Relaxed structures: SrIr6SiAs3

One point defect at a time was put into SrIr6SiAs3: As vacancy; Ir-on-As antisite; Ir vacancy (10-fold site). The perfect cell has 33 atoms. Its lattice was held, and the atoms relaxed.

SrIr6SiAs3 (P-6m2), relaxed in r2SCAN:
{"group": "P-6m2", "cell": {"a": 7.181, "c": 3.879}, "sites": [["As", "3k", 0.3798, 0.1899, 0.5], ["Ir", "3j", 0.5302, 0.0603, 0], ["Ir", "3k", 0.2048, 0.4095, 0.5], ["Si", "1c", "1/3", "2/3", 0], ["Sr", "1a", 0, 0, 0]]}

SrIr6SiAs3 (P-6m2), relaxed in PBEsol:
{"group": "P-6m2", "cell": {"a": 7.147, "c": 3.865}, "sites": [["As", "3k", 0.3809, 0.1905, 0.5], ["Ir", "3j", 0.5307, 0.0614, 0], ["Ir", "3k", 0.2047, 0.4094, 0.5], ["Si", "1c", "1/3", "2/3", 0], ["Sr", "1a", 0, 0, 0]]}

A neutral As vacancy in SrIr6SiAs3 (P-6m2), 33-atom cell, relaxed in r2SCAN:
32
Lattice="3.5906 -6.2191 -3.8791 -7.1812 0 -3.8791 3.5906 6.2191 -3.8791" pbc="T T T"
Ir -1.435 -3.283 -7.789
Si 3.575 -2.064 -7.758
Sr 0.023 -0.013 -7.758
Ir 3.596 0.362 -7.771
Ir -2.104 2.919 -7.779
Ir 1.485 -3.295 -7.745
Si -3.585 -2.096 -7.747
Ir -3.58 0.363 -7.737
Ir 2.126 2.884 -7.727
As -3.592 3.873 -5.856
Ir -1.398 4.951 -5.86
As -1.398 -5.051 -5.842
Ir -3.538 -3.688 -5.825
Ir 3.6 -3.592 -5.82
As 0.084 -2.483 -5.796
Ir -4.974 -1.274 -5.819
Ir -2.166 -1.312 -5.812
Ir 2.195 -1.265 -5.777
Ir 4.988 -1.237 -5.821
As -5.157 1.203 -5.824
As -2.069 1.173 -5.799
As 2.031 1.175 -5.781
As 5.131 1.206 -5.839
Ir -0.026 2.518 -5.816
As 3.561 3.864 -5.814
Ir 1.32 4.898 -5.817
Sr 3.461 -6.118 -3.972
Ir 1.479 -3.316 -3.875
Si -3.568 -2.066 -3.89
Ir -3.57 0.378 -3.884
Ir 2.117 2.924 -3.879
Sr -0.152 0.062 -3.787

A neutral As vacancy in SrIr6SiAs3 (P-6m2), 33-atom cell, relaxed in PBEsol:
32
Lattice="3.5736 -6.1896 -3.8651 -7.1472 0 -3.8651 3.5736 6.1896 -3.8651" pbc="T T T"
Ir -1.429 -3.272 -7.758
Ir 1.469 -3.287 -7.716
Si -3.571 -2.086 -7.721
Si 3.558 -2.054 -7.73
Sr 0.02 -0.011 -7.73
Ir -3.564 0.37 -7.712
Ir 3.581 0.371 -7.744
Ir -2.102 2.902 -7.749
Ir 2.119 2.874 -7.703
As -1.392 -5.016 -5.817
Ir -3.526 -3.672 -5.803
Ir 3.57 -3.59 -5.8
As 0.075 -2.476 -5.778
Ir -4.951 -1.268 -5.798
Ir -2.157 -1.3 -5.792
Ir 2.183 -1.259 -5.761
Ir 4.961 -1.241 -5.801
As -5.124 1.199 -5.8
As -2.062 1.175 -5.778
As 2.035 1.173 -5.769
As 5.099 1.198 -5.818
Ir -0.019 2.514 -5.794
As -3.572 3.84 -5.827
As 3.546 3.838 -5.796
Ir -1.392 4.929 -5.834
Ir 1.321 4.893 -5.796
Sr 3.457 -6.1 -3.947
Ir 1.464 -3.306 -3.865
Si -3.553 -2.054 -3.874
Ir -3.552 0.385 -3.865
Ir 2.113 2.907 -3.865
Sr -0.136 0.057 -3.783

A neutral Ir-on-As antisite in SrIr6SiAs3 (P-6m2), 33-atom cell, relaxed in r2SCAN:
33
Lattice="3.5906 -6.2191 -3.8791 -7.1812 0 -3.8791 3.5906 6.2191 -3.8791" pbc="T T T"
Ir -1.464 -3.276 -7.765
Si -3.587 -2.078 -7.751
Si 3.587 -2.071 -7.758
Sr 0.041 -0.024 -7.758
Ir -2.116 2.923 -7.779
Ir 2.105 2.906 -7.751
Ir 3.572 0.336 -7.695
Ir -3.589 0.371 -7.737
Ir -1.389 4.959 -5.865
As -1.457 -5.027 -5.834
Ir 1.42 -4.966 -5.819
Ir -3.565 -3.671 -5.818
Ir 3.616 -3.638 -5.83
As 0.034 -2.444 -5.803
Ir -4.989 -1.266 -5.819
Ir -2.194 -1.296 -5.819
Ir 2.192 -1.277 -5.773
Ir 4.987 -1.269 -5.815
As -5.123 1.195 -5.822
As -2.037 1.166 -5.847
As 2.043 1.167 -5.796
As 5.153 1.181 -5.791
Ir 0.001 2.534 -5.822
As 3.585 3.839 -5.815
As -3.58 3.866 -5.842
Ir 1.368 4.907 -5.808
Ir -3.602 0.359 -3.954
Sr 3.539 -6.162 -3.925
Si -3.584 -2.073 -3.886
Ir 2.134 2.914 -3.879
Ir -2.095 2.957 -3.942
Ir 1.478 -3.28 -3.804
Sr -0.075 0.016 -3.833

A neutral Ir-on-As antisite in SrIr6SiAs3 (P-6m2), 33-atom cell, relaxed in PBEsol:
33
Lattice="3.5736 -6.1896 -3.8651 -7.1472 0 -3.8651 3.5736 6.1896 -3.8651" pbc="T T T"
Ir -1.454 -3.266 -7.739
Si -3.571 -2.067 -7.723
Si 3.568 -2.06 -7.73
Sr 0.038 -0.022 -7.73
Ir 3.554 0.346 -7.668
Ir -3.572 0.376 -7.712
Ir -2.111 2.906 -7.749
Ir 2.101 2.892 -7.722
As -1.446 -4.998 -5.81
Ir 1.417 -4.944 -5.798
Ir -3.549 -3.657 -5.797
Ir 3.594 -3.626 -5.806
As 0.032 -2.438 -5.785
Ir -4.965 -1.26 -5.798
Ir -2.181 -1.288 -5.798
Ir 2.182 -1.269 -5.757
Ir 4.962 -1.263 -5.795
As -5.092 1.193 -5.801
As -2.032 1.166 -5.824
As 2.04 1.168 -5.776
As 5.122 1.177 -5.771
Ir 0.002 2.524 -5.801
As -3.565 3.839 -5.819
As 3.568 3.813 -5.794
Ir -1.383 4.934 -5.838
Ir 1.364 4.89 -5.789
Sr 3.529 -6.138 -3.905
Si -3.569 -2.064 -3.872
Ir -3.585 0.365 -3.935
Ir -2.096 2.939 -3.927
Ir 2.126 2.899 -3.865
Ir 1.465 -3.267 -3.795
Sr -0.066 0.013 -3.825

A neutral Ir vacancy (10-fold site) in SrIr6SiAs3 (P-6m2), 33-atom cell, relaxed in r2SCAN:
32
Lattice="3.5906 -6.2191 -3.8791 -7.1812 0 -3.8791 3.5906 6.2191 -3.8791" pbc="T T T"
Ir 1.482 -3.272 -7.759
Sr 0.004 -0.002 -7.758
Ir 3.575 0.352 -7.758
Ir -2.143 2.932 -7.773
Ir 2.105 2.902 -7.77
Ir -1.461 -3.274 -7.747
As -1.547 -5.016 -5.825
As 1.549 -5.04 -5.819
Ir 3.601 -3.663 -5.802
Ir -3.606 -3.629 -5.832
As -0.02 -2.372 -5.812
Ir -2.251 -1.282 -5.805
Ir 2.198 -1.277 -5.788
Ir 4.969 -1.266 -5.809
As -5.114 1.092 -5.815
As -2.047 1.141 -5.807
As 2.06 1.19 -5.814
As 5.17 1.202 -5.83
Ir -0.01 2.549 -5.828
As -3.591 3.84 -5.824
As 3.679 3.883 -5.823
Ir 1.382 4.932 -5.835
Ir -1.385 4.954 -5.849
Ir 1.441 -3.309 -3.887
Si -3.64 -2.044 -3.932
Sr -7.139 -0.036 -3.905
Sr 0.052 -0.019 -3.854
Ir -3.595 0.407 -3.871
Ir 3.571 0.39 -3.865
Ir 2.133 2.914 -3.879
Si 0.013 4.139 -3.879
Si 3.541 -2.045 -3.826

A neutral Ir vacancy (10-fold site) in SrIr6SiAs3 (P-6m2), 33-atom cell, relaxed in PBEsol:
32
Lattice="3.5736 -6.1896 -3.8651 -7.1472 0 -3.8651 3.5736 6.1896 -3.8651" pbc="T T T"
Ir -1.454 -3.265 -7.717
Ir 1.47 -3.261 -7.732
Sr 0.002 -0.001 -7.73
Ir 3.559 0.357 -7.728
Ir -2.135 2.91 -7.737
Ir 2.101 2.891 -7.744
As -1.536 -4.988 -5.802
As 1.535 -5.013 -5.798
Ir 3.588 -3.654 -5.782
Ir -3.593 -3.612 -5.808
As -0.021 -2.366 -5.793
Ir -2.242 -1.272 -5.787
Ir 2.187 -1.271 -5.771
Ir 4.945 -1.264 -5.787
As -5.086 1.069 -5.794
As -2.042 1.148 -5.789
As 2.059 1.192 -5.796
As 5.132 1.194 -5.807
Ir -0.006 2.539 -5.808
As -3.577 3.811 -5.8
As 3.678 3.87 -5.801
Ir -1.379 4.932 -5.824
Ir 1.385 4.909 -5.814
Ir 1.43 -3.301 -3.875
Si -3.626 -2.029 -3.92
Sr -7.113 -0.032 -3.882
Ir -3.573 0.413 -3.856
Ir 3.559 0.394 -3.859
Ir 2.131 2.896 -3.865
Si 0.016 4.117 -3.865
Si 3.517 -2.035 -3.811
Sr 0.045 -0.013 -3.848
